Relaxed structures: TiCoNi2Al2

The outermost plane of Al on both faces of a (010) film of TiCoNi2Al2 was replaced by Si, Cu or Ge. The film has 12 atoms in its cell. They relaxed, at the in-plane lattice that an earlier step gave it.

A (010) film of TiCoNi2Al2, about 12 Å thick (on the ordered crystal's own axes), relaxed in PBEsol:
12
Lattice="2.8646 0 0 0 4.0676 0 0 0 23.3338" pbc="T T F"
Al 1.432 0 6.486
Ni 0 2.034 6.607
Ti 1.432 2.034 8.538
Co 0 0 8.618
Al 1.432 0 10.642
Ni 0 2.034 10.615
Ni 0 0 12.719
Al 1.432 2.034 12.692
Co 0 2.034 14.716
Ti 1.432 0 14.796
Ni 0 0 16.727
Al 1.432 2.034 16.848

A (010) film of TiCoNi2Al2, about 12 Å thick (on the ordered crystal's own axes), relaxed in r2SCAN:
12
Lattice="2.8646 0 0 0 4.0676 0 0 0 23.3338" pbc="T T F"
Al 1.432 0 6.465
Ni 0 2.034 6.59
Ti 1.432 2.034 8.525
Co 0 0 8.608
Al 1.432 0 10.646
Ni 0 2.034 10.605
Ni 0 0 12.729
Al 1.432 2.034 12.688
Co 0 2.034 14.726
Ti 1.432 0 14.808
Ni 0 0 16.744
Al 1.432 2.034 16.869

A (010) film of TiCoNi2Al2, about 12 Å thick (on the ordered crystal's own axes), with Si for the outermost Al, relaxed in PBEsol:
12
Lattice="2.8646 0 0 0 4.0676 0 0 0 23.3622" pbc="T T F"
Si 1.432 0 6.646
Ni 0 2.034 6.593
Co 0 0 8.557
Ti 1.432 2.034 8.575
Ni 0 2.034 10.623
Al 1.432 0 10.656
Ni 0 0 12.74
Al 1.432 2.034 12.706
Ti 1.432 0 14.787
Co 0 2.034 14.806
Si 1.432 2.034 16.716
Ni 0 0 16.77

A (010) film of TiCoNi2Al2, about 12 Å thick (on the ordered crystal's own axes), with Si for the outermost Al, relaxed in r2SCAN:
12
Lattice="2.8646 0 0 0 4.0676 0 0 0 23.3622" pbc="T T F"
Si 1.432 0 6.628
Ni 0 2.034 6.572
Co 0 0 8.547
Ti 1.432 2.034 8.563
Ni 0 2.034 10.615
Al 1.432 0 10.66
Ni 0 0 12.747
Al 1.432 2.034 12.702
Ti 1.432 0 14.799
Co 0 2.034 14.815
Si 1.432 2.034 16.734
Ni 0 0 16.79

A (010) film of TiCoNi2Al2, about 12 Å thick (on the ordered crystal's own axes), with Cu for the outermost Al, relaxed in PBEsol:
12
Lattice="2.8646 0 0 0 4.0676 0 0 0 23.3622" pbc="T T F"
Ni 0 2.034 6.631
Cu 1.432 0 6.654
Ti 1.432 2.034 8.492
Co 0 0 8.715
Ni 0 2.034 10.636
Al 1.432 0 10.668
Ni 0 0 12.726
Al 1.432 2.034 12.695
Co 0 2.034 14.647
Ti 1.432 0 14.87
Ni 0 0 16.731
Cu 1.432 2.034 16.709

A (010) film of TiCoNi2Al2, about 12 Å thick (on the ordered crystal's own axes), with Cu for the outermost Al, relaxed in r2SCAN:
12
Lattice="2.8646 0 0 0 4.0676 0 0 0 23.3622" pbc="T T F"
Cu 1.432 0 6.63
Ni 0 2.034 6.604
Ti 1.432 2.034 8.476
Co 0 0 8.714
Ni 0 2.034 10.636
Al 1.432 0 10.669
Ni 0 0 12.727
Al 1.432 2.034 12.694
Co 0 2.034 14.648
Ti 1.432 0 14.886
Cu 1.432 2.034 16.732
Ni 0 0 16.758

A (010) film of TiCoNi2Al2, about 12 Å thick (on the ordered crystal's own axes), with Ge for the outermost Al, relaxed in PBEsol:
12
Lattice="2.8646 0 0 0 4.0676 0 0 0 23.3622" pbc="T T F"
Ge 1.432 0 6.515
Ni 0 2.034 6.609
Co 0 0 8.581
Ti 1.432 2.034 8.577
Al 1.432 0 10.65
Ni 0 2.034 10.631
Ni 0 0 12.731
Al 1.432 2.034 12.712
Ti 1.432 0 14.785
Co 0 2.034 14.781
Ni 0 0 16.753
Ge 1.432 2.034 16.848

A (010) film of TiCoNi2Al2, about 12 Å thick (on the ordered crystal's own axes), with Ge for the outermost Al, relaxed in r2SCAN:
12
Lattice="2.8646 0 0 0 4.0676 0 0 0 23.3622" pbc="T T F"
Ge 1.432 0 6.498
Ni 0 2.034 6.579
Co 0 0 8.575
Ti 1.432 2.034 8.563
Ni 0 2.034 10.621
Al 1.432 0 10.656
Ni 0 0 12.741
Al 1.432 2.034 12.706
Ti 1.432 0 14.799
Co 0 2.034 14.787
Ni 0 0 16.783
Ge 1.432 2.034 16.864
